Relaxed structures: FePtPdNi

Biaxial strain was applied to FePtPdNi in the (100) plane. Positive strain is tensile. Indices refer to the conventional cell of the ordered crystal (Pmmm). On the tetragonal axes of the simpler crystal in which Fe and Ni aren't told apart, (100) is of the type {001}. The atoms and the rest of the lattice relaxed, so that the only stress is the imposed one.

FePtPdNi (Pmmm), -2.4% biaxial strain in the (100) plane, spin-polarized, relaxed in PBEsol (VASP):
{"group": "Pmmm", "cell": {"a": 3.697, "b": 3.717, "c": 3.727}, "sites": [["Fe", "1a", 0, 0, 0], ["Ni", "1f", 0.5, 0.5, 0], ["Pd", "1g", 0, 0.5, 0.5], ["Pt", "1d", 0.5, 0, 0.5]]}

FePtPdNi (Pmmm), -1.2% biaxial strain in the (100) plane, spin-polarized, relaxed in PBEsol (VASP):
{"group": "Pmmm", "cell": {"a": 3.672, "b": 3.743, "c": 3.763}, "sites": [["Fe", "1a", 0, 0, 0], ["Ni", "1g", 0, 0.5, 0.5], ["Pd", "1d", 0.5, 0, 0.5], ["Pt", "1f", 0.5, 0.5, 0]]}

FePtPdNi (Pmmm), +1.2% biaxial strain in the (100) plane, spin-polarized, relaxed in PBEsol (VASP):
{"group": "Pmmm", "cell": {"a": 3.561, "b": 3.834, "c": 3.854}, "sites": [["Fe", "1a", 0, 0, 0], ["Ni", "1g", 0, 0.5, 0.5], ["Pd", "1d", 0.5, 0, 0.5], ["Pt", "1f", 0.5, 0.5, 0]]}

FePtPdNi (Pmmm), +2.4% biaxial strain in the (100) plane, spin-polarized, relaxed in PBEsol (VASP):
{"group": "Pmmm", "cell": {"a": 3.505, "b": 3.879, "c": 3.9}, "sites": [["Fe", "1a", 0, 0, 0], ["Ni", "1g", 0, 0.5, 0.5], ["Pd", "1d", 0.5, 0, 0.5], ["Pt", "1f", 0.5, 0.5, 0]]}

FePtPdNi (Pmmm), +2.4% biaxial strain in the (100) plane, other dimensions held, spin-polarized, relaxed in PBEsol (VASP):
{"group": "Pmmm", "cell": {"a": 3.617, "b": 3.879, "c": 3.9}, "sites": [["Fe", "1a", 0, 0, 0], ["Ni", "1g", 0, 0.5, 0.5], ["Pd", "1d", 0.5, 0, 0.5], ["Pt", "1f", 0.5, 0.5, 0]]}
